Relaxed structures: AlGeS3

In AlGeS3, a fraction x of the Al atoms was replaced by Ga. Every composition used one cell of 10 atoms with 2 of these sites, and the atoms and the lattice relaxed.

AlGeS3 (P-31m), relaxed in HSE06+D3 (VASP):
{"group": "P-31m", "cell": {"a": 6.0, "c": 6.568}, "sites": [["Al", "2c", "1/3", "2/3", 0], ["Ge", "2e", 0, 0, 0.1745], ["S", "6k", 0, 0.364, 0.2335]]}

AlGaGe2S6 (P312), relaxed in rev-vdW-DF2 (VASP) (doubtful: two programs disagree under rev-vdW-DF2):
{"group": "P312", "cell": {"a": 6.081, "c": 6.419}, "sites": [["Al", "1e", "2/3", "1/3", 0], ["Ga", "1c", "1/3", "2/3", 0], ["Ge", "2g", 0, 0, 0.1812], ["S", "6l", 0.3668, 0.0066, 0.245]]}

AlGaGe2S6 (P312), relaxed in r2SCAN+D3(BJ) (VASP) (doubtful: two programs disagree under rev-vdW-DF2):
{"group": "P312", "cell": {"a": 6.044, "c": 6.4}, "sites": [["Al", "1e", "2/3", "1/3", 0], ["Ga", "1c", "1/3", "2/3", 0], ["Ge", "2g", 0, 0, 0.1799], ["S", "6l", 0.3645, 0.0057, 0.2425]]}

GaGeS3 (P-31m), relaxed in HSE06+D3 (VASP) (doubtful: two programs disagree under rev-vdW-DF2):
{"group": "P-31m", "cell": {"a": 6.05, "c": 6.611}, "sites": [["Ga", "2c", "1/3", "2/3", 0], ["Ge", "2e", 0, 0, 0.1746], ["S", "6k", 0, 0.3596, 0.238]]}
